Relaxed structures: HfTiSb

One point defect at a time was put into HfTiSb: Ti vacancy; Hf-on-Sb antisite; Hf vacancy. The perfect cell has 24 atoms. Its lattice was held, and the atoms relaxed.

HfTiSb (P4/nmm), relaxed in PBEsol:
{"group": "P4/nmm", "origin": 2, "cell": {"a": 3.882, "c": 7.784}, "sites": [["Hf", "2c", 0.25, 0.25, 0.3691], ["Sb", "2c", 0.25, 0.25, 0.7436], ["Ti", "2a", 0.25, 0.75, 0]]}

A neutral Ti vacancy in HfTiSb (P4/nmm), 24-atom cell, relaxed in r2SCAN:
{"group": "I-4m2", "cell": {"a": 7.835, "c": 15.692}, "sites": [["Hf", "8i", 0, 0.2554, 0.8151], ["Hf", "8i", 0, 0.2564, 0.3133], ["Sb", "8i", 0, 0.2416, 0.6271], ["Sb", "8i", 0, 0.2473, 0.126], ["Ti", "2a", 0, 0, 0], ["Ti", "4f", 0, 0.5, 0.5018], ["Ti", "8g", 0.2421, 0.2421, 0.5]]}

A neutral Ti vacancy in HfTiSb (P4/nmm), 24-atom cell, relaxed in PBEsol:
{"group": "I-4m2", "cell": {"a": 7.765, "c": 15.568}, "sites": [["Hf", "8i", 0, 0.2555, 0.3157], ["Hf", "8i", 0, 0.2576, 0.813], ["Sb", "8i", 0, 0.2401, 0.1275], ["Sb", "8i", 0, 0.2471, 0.6255], ["Ti", "2b", 0, 0, 0.5], ["Ti", "4f", 0, 0.5, 0.0024], ["Ti", "8g", 0.2409, 0.2409, 0]]}

A neutral Hf-on-Sb antisite in HfTiSb (P4/nmm), 24-atom cell, relaxed in r2SCAN:
{"group": "I4mm", "cell": {"a": 7.835, "c": 15.692}, "sites": [["Hf", "2a", 0, 0, 0.1877], ["Hf", "2a", 0, 0, 0.373], ["Hf", "2a", 0, 0, 0.687], ["Hf", "4b", 0, 0.5, 0.1818], ["Hf", "8c", 0.2497, 0.2497, 0.3163], ["Sb", "2a", 0, 0, 0.8728], ["Sb", "4b", 0, 0.5, 0.3702], ["Sb", "8c", 0.2487, 0.2487, 0.6288], ["Ti", "8d", 0, 0.2494, 0.0003], ["Ti", "8d", 0, 0.2508, 0.4984]]}

A neutral Hf-on-Sb antisite in HfTiSb (P4/nmm), 24-atom cell, relaxed in PBEsol:
{"group": "I4mm", "cell": {"a": 7.765, "c": 15.568}, "sites": [["Hf", "2a", 0, 0, 0.188], ["Hf", "2a", 0, 0, 0.3733], ["Hf", "2a", 0, 0, 0.6863], ["Hf", "4b", 0, 0.5, 0.182], ["Hf", "8c", 0.2495, 0.2495, 0.3163], ["Sb", "2a", 0, 0, 0.8723], ["Sb", "4b", 0, 0.5, 0.3702], ["Sb", "8c", 0.249, 0.249, 0.6288], ["Ti", "8d", 0, 0.2495, 0.0002], ["Ti", "8d", 0, 0.2504, 0.4986]]}

A neutral Hf vacancy in HfTiSb (P4/nmm), 24-atom cell, relaxed in r2SCAN:
{"group": "I4mm", "cell": {"a": 7.835, "c": 15.692}, "sites": [["Hf", "2a", 0, 0, 0.6796], ["Hf", "4b", 0, 0.5, 0.1838], ["Hf", "8c", 0.2458, 0.2458, 0.8167], ["Sb", "2a", 0, 0, 0.3642], ["Sb", "2a", 0, 0, 0.8736], ["Sb", "4b", 0, 0.5, 0.37], ["Sb", "8c", 0.2413, 0.2413, 0.131], ["Ti", "8d", 0, 0.2454, 0.5015], ["Ti", "8d", 0, 0.2543, 0.9985]]}

A neutral Hf vacancy in HfTiSb (P4/nmm), 24-atom cell, relaxed in PBEsol:
{"group": "I4mm", "cell": {"a": 7.765, "c": 15.568}, "sites": [["Hf", "2a", 0, 0, 0.6789], ["Hf", "4b", 0, 0.5, 0.1841], ["Hf", "8c", 0.2459, 0.2459, 0.8166], ["Sb", "2a", 0, 0, 0.3642], ["Sb", "2a", 0, 0, 0.873], ["Sb", "4b", 0, 0.5, 0.3703], ["Sb", "8c", 0.2395, 0.2395, 0.1311], ["Ti", "8d", 0, 0.2449, 0.5017], ["Ti", "8d", 0, 0.2538, 0.9982]]}
